Relaxed structures: Na2NbVS4

One point defect at a time was put into Na2NbVS4: S-on-Na antisite; S vacancy (6-fold site); S vacancy (3-fold site). The perfect cell has 32 atoms. Its lattice was held, and the atoms relaxed.

Na2NbVS4 (P-6m2), relaxed in r2SCAN:
{"group": "P-6m2", "cell": {"a": 3.363, "c": 14.029}, "sites": [["Na", "2g", 0, 0, 0.2542], ["Nb", "1a", 0, 0, 0], ["S", "2h", "1/3", "2/3", 0.1118], ["S", "2i", "2/3", "1/3", 0.3978], ["V", "1b", 0, 0, 0.5]]}

A neutral S-on-Na antisite in Na2NbVS4 (P-6m2), 32-atom cell, spin-polarized, relaxed in r2SCAN (doubtful):
32
Lattice="6.7263 0 0 -3.3632 5.8252 0 0 0 14.0286" pbc="T T T"
S 0.038 1.961 1.405
S 3.354 1.953 1.429
S 1.682 4.84 1.38
S -1.697 4.852 1.42
Na 3 0.037 3.469
Na -1.732 3.049 3.468
Na 1.703 3.09 3.545
S 5.529 0.513 3.898
S 0.063 3.854 5.623
S 1.778 0.944 5.664
S 3.478 3.819 5.665
S 5.22 0.845 5.845
V -1.584 2.887 7.102
V 1.776 2.854 7.081
V -3.19 5.707 7.145
V 0.047 5.733 7.106
S 5.138 0.916 8.514
S 0.095 3.833 8.532
S 1.785 0.942 8.552
S 3.45 3.814 8.557
Na -1.623 2.878 10.448
Na -3.305 5.796 10.445
Na 0.053 5.796 10.447
Na 1.735 2.886 10.458
S 0.013 1.936 12.355
S 3.391 1.931 12.366
S -1.669 4.846 12.372
S 1.696 4.861 12.352
Nb 0.003 0.008 13.915
Nb -1.662 2.906 13.918
Nb 1.694 2.915 13.886
Nb 0.008 5.82 13.915

A neutral S-on-Na antisite in Na2NbVS4 (P-6m2), 32-atom cell, spin-polarized, relaxed in PBEsol:
32
Lattice="6.6321 0 0 -3.3161 5.7436 0 0 0 14.0668" pbc="T T T"
S 0.031 1.927 1.415
S 3.305 1.926 1.433
S -1.67 4.79 1.423
S 1.664 4.771 1.404
Na 2.999 0.032 3.484
Na 4.86 3.059 3.485
Na 1.615 2.975 3.559
S 5.519 0.558 3.892
S 1.75 0.906 5.709
S 0.061 3.792 5.672
S 3.42 3.769 5.706
S 5.151 0.84 5.852
V -1.56 2.837 7.119
V 1.751 2.82 7.104
V 0.069 5.672 7.122
V -3.153 5.647 7.17
S 1.77 0.925 8.541
S 5.073 0.896 8.509
S 3.405 3.745 8.539
S 0.092 3.773 8.517
Na -1.602 2.838 10.472
Na 1.709 2.847 10.482
Na -3.255 5.71 10.47
Na 0.055 5.713 10.472
S 0.009 1.907 12.397
S 3.342 1.904 12.408
S -1.645 4.78 12.414
S 1.672 4.793 12.397
Nb 1.667 2.873 13.926
Nb 0.002 0.006 13.954
Nb -1.641 2.865 13.957
Nb 0.012 5.739 13.956

A neutral S vacancy (6-fold site) in Na2NbVS4 (P-6m2), 32-atom cell, relaxed in r2SCAN:
{"group": "P3m1", "cell": {"a": 6.726, "c": 14.029}, "sites": [["Na", "1b", "1/3", "2/3", 0.2545], ["Na", "1b", "1/3", "2/3", 0.7466], ["Na", "3d", 0.3307, 0.1654, 0.252], ["Na", "3d", 0.332, 0.166, 0.7464], ["Nb", "1b", "1/3", "2/3", 0.0017], ["Nb", "3d", 0.3278, 0.1639, 0.0009], ["S", "1a", 0, 0, 0.8906], ["S", "1c", "2/3", "1/3", 0.3966], ["S", "1c", "2/3", "1/3", 0.6016], ["S", "3d", 0.0016, 0.5008, 0.1134], ["S", "3d", 0.166, 0.3321, 0.3966], ["S", "3d", 0.1669, 0.3337, 0.6013], ["S", "3d", 0.5018, 0.0037, 0.8899], ["V", "1b", "1/3", "2/3", 0.4987], ["V", "3d", 0.3335, 0.1668, 0.4991]]}

A neutral S vacancy (6-fold site) in Na2NbVS4 (P-6m2), 32-atom cell, relaxed in PBEsol:
{"group": "P3m1", "cell": {"a": 6.632, "c": 14.067}, "sites": [["Na", "1b", "1/3", "2/3", 0.2549], ["Na", "1b", "1/3", "2/3", 0.7466], ["Na", "3d", 0.3289, 0.1645, 0.2514], ["Na", "3d", 0.3319, 0.166, 0.7462], ["Nb", "1b", "1/3", "2/3", 0.0017], ["Nb", "3d", 0.3282, 0.1641, 0.0012], ["S", "1a", 0, 0, 0.8916], ["S", "1c", "2/3", "1/3", 0.3974], ["S", "1c", "2/3", "1/3", 0.6003], ["S", "3d", 0.002, 0.501, 0.1128], ["S", "3d", 0.166, 0.332, 0.3977], ["S", "3d", 0.1669, 0.3338, 0.6001], ["S", "3d", 0.5023, 0.0046, 0.891], ["V", "1b", "1/3", "2/3", 0.4985], ["V", "3d", 0.3336, 0.1668, 0.4989]]}
